Relaxed structures: Al4SeS3

The S and Se atoms of Al4SeS3 were arranged in different patterns on the sites that they share. All patterns used one cell of 16 atoms with 8 of these sites, and the atoms and the lattice relaxed.

Al4SeS3 (P3m1), relaxed in PBE+D3(BJ) (ABINIT):
{"group": "P3m1", "cell": {"a": 3.592, "c": 15.917}, "sites": [["Al", "1a", 0, 0, 0.1713], ["Al", "1a", 0, 0, 0.3331], ["Al", "1b", "1/3", "2/3", 0.6641], ["Al", "1b", "1/3", "2/3", 0.8255], ["S", "1a", 0, 0, 0.5984], ["S", "1b", "1/3", "2/3", 0.1054], ["S", "1b", "1/3", "2/3", 0.3989], ["Se", "1a", 0, 0, 0.9032]]}

Al4SeS3 (P-3m1), P-3m1 order with 0% unlike pairs, relaxed in PBE+D3(BJ) (ABINIT):
{"group": "P-3m1", "cell": {"a": 3.592, "c": 31.801}, "sites": [["Al", "2d", "1/3", "2/3", 0.3292], ["Al", "2d", "1/3", "2/3", 0.41], ["Al", "2d", "1/3", "2/3", 0.8363], ["Al", "2d", "1/3", "2/3", 0.9172], ["S", "2d", "1/3", "2/3", 0.0498], ["S", "2d", "1/3", "2/3", 0.1967], ["S", "2d", "1/3", "2/3", 0.7037], ["Se", "2d", "1/3", "2/3", 0.5511]]}
